Computed properties of SnGeSb2S5 (R3m)

SnGeSb2S5 was derived from SnGeSb2Te5 (R3m; itself made from Ge2Bi2Te5 by substitution) by replacing Te by S.

How was it computed?
We optimised the atoms and lattice with plane-wave rev-vdW-DF2 in VASP, keeping the symmetry.

Computing times, on virtual CPUs of a shared server
Method | k-points | One run
rev-vdW-DF2 (VASP) | 10×10×10 | 3 min on 16 CPUs
One run is the wall time to compute the 9-atom cell from scratch, at fixed geometry with those k-points, plus any analysis of its bands, orbitals and charges, which differs between methods.

The density of states is a broadened average over interpolated bands, and can be 20% or more from the value at the Fermi level itself. The formation energy's elemental references include the S8 molecule.

Where are the atoms?
The crystal is trigonal (R3m). Its primitive cell in extended XYZ format, in Å:
9
Lattice="3.8919 0 0 -1.946 -3.3705 0 0 2.247 -16.4679" pbc="T T T"
Ge 0 -2.247 -7.998
Sn 0 0 -4.35
Sb 1.946 -1.124 -11.588
Sb 0 0 -15.218
S 1.946 1.124 -13.336
S 1.946 -1.124 -6.781
S 0 0 -10.07
S 0 0 -0.172
S 0 -2.247 -2.946

What does the calculation predict?
Property | rev-vdW-DF2
Formation energy (eV/atom) | −0.365
Volume per atom (Å³) | 24.00
Density of states at E_F (states/eV per atom) | 0.12

It has no band gap in rev-vdW-DF2, and the states at the Fermi level are mainly S p and Sb p.